Relaxed structures: WSe2

Hydrostatic pressure was applied to WSe2. The atoms and the lattice relaxed at each pressure.

WSe2 (P63/mmc), relaxed in vdW-DF (SIESTA):
{"group": "P6_3/mmc", "cell": {"a": 3.407, "c": 13.889}, "sites": [["Se", "4f", "1/3", "2/3", 0.6268], ["W", "2c", "1/3", "2/3", 0.25]]}

WSe2 (P63/mmc), at 0.5 GPa, relaxed in r2SCAN+D3(BJ) (VASP):
{"group": "P6_3/mmc", "cell": {"a": 3.294, "c": 12.97}, "sites": [["Se", "4f", "1/3", "2/3", 0.6215], ["W", "2c", "1/3", "2/3", 0.25]]}

WSe2 (P63/mmc), at 0.5 GPa, relaxed in rev-vdW-DF2 (VASP):
{"group": "P6_3/mmc", "cell": {"a": 3.297, "c": 12.985}, "sites": [["Se", "4f", "1/3", "2/3", 0.62], ["W", "2c", "1/3", "2/3", 0.25]]}

WSe2 (P63/mmc), at 0.5 GPa, relaxed in LDA (GPAW):
{"group": "P6_3/mmc", "cell": {"a": 3.242, "c": 12.694}, "sites": [["Se", "4f", "1/3", "2/3", 0.6187], ["W", "2c", "1/3", "2/3", 0.25]]}

WSe2 (P63/mmc), at 0.5 GPa, relaxed in vdW-DF (SIESTA):
{"group": "P6_3/mmc", "cell": {"a": 3.401, "c": 13.71}, "sites": [["Se", "4f", "1/3", "2/3", 0.6252], ["W", "2c", "1/3", "2/3", 0.25]]}

WSe2 (P63/mmc), at 1 GPa, relaxed in r2SCAN+D3(BJ) (VASP):
{"group": "P6_3/mmc", "cell": {"a": 3.289, "c": 12.883}, "sites": [["Se", "4f", "1/3", "2/3", 0.6206], ["W", "2c", "1/3", "2/3", 0.25]]}

WSe2 (P63/mmc), at 1 GPa, relaxed in rev-vdW-DF2 (VASP):
{"group": "P6_3/mmc", "cell": {"a": 3.291, "c": 12.895}, "sites": [["Se", "4f", "1/3", "2/3", 0.619], ["W", "2c", "1/3", "2/3", 0.25]]}

WSe2 (P63/mmc), at 1 GPa, relaxed in LDA (GPAW):
{"group": "P6_3/mmc", "cell": {"a": 3.238, "c": 12.612}, "sites": [["Se", "4f", "1/3", "2/3", 0.6178], ["W", "2c", "1/3", "2/3", 0.25]]}

WSe2 (P63/mmc), at 1 GPa, relaxed in vdW-DF (SIESTA):
{"group": "P6_3/mmc", "cell": {"a": 3.394, "c": 13.566}, "sites": [["Se", "4f", "1/3", "2/3", 0.6238], ["W", "2c", "1/3", "2/3", 0.25]]}

WSe2 (P63/mmc), at 1.5 GPa, relaxed in r2SCAN+D3(BJ) (VASP):
{"group": "P6_3/mmc", "cell": {"a": 3.284, "c": 12.806}, "sites": [["Se", "4f", "1/3", "2/3", 0.6198], ["W", "2c", "1/3", "2/3", 0.25]]}

WSe2 (P63/mmc), at 1.5 GPa, relaxed in rev-vdW-DF2 (VASP):
{"group": "P6_3/mmc", "cell": {"a": 3.286, "c": 12.815}, "sites": [["Se", "4f", "1/3", "2/3", 0.6182], ["W", "2c", "1/3", "2/3", 0.25]]}

WSe2 (P63/mmc), at 1.5 GPa, relaxed in LDA (GPAW):
{"group": "P6_3/mmc", "cell": {"a": 3.233, "c": 12.542}, "sites": [["Se", "4f", "1/3", "2/3", 0.617], ["W", "2c", "1/3", "2/3", 0.25]]}

WSe2 (P63/mmc), at 1.5 GPa, relaxed in r2SCAN+rVV10 (VASP):
{"group": "P6_3/mmc", "cell": {"a": 3.283, "c": 12.871}, "sites": [["Se", "4f", "1/3", "2/3", 0.6205], ["W", "2c", "1/3", "2/3", 0.25]]}

WSe2 (P63/mmc), at 1.5 GPa, relaxed in vdW-DF (SIESTA):
{"group": "P6_3/mmc", "cell": {"a": 3.388, "c": 13.474}, "sites": [["Se", "4f", "1/3", "2/3", 0.6229], ["W", "2c", "1/3", "2/3", 0.25]]}
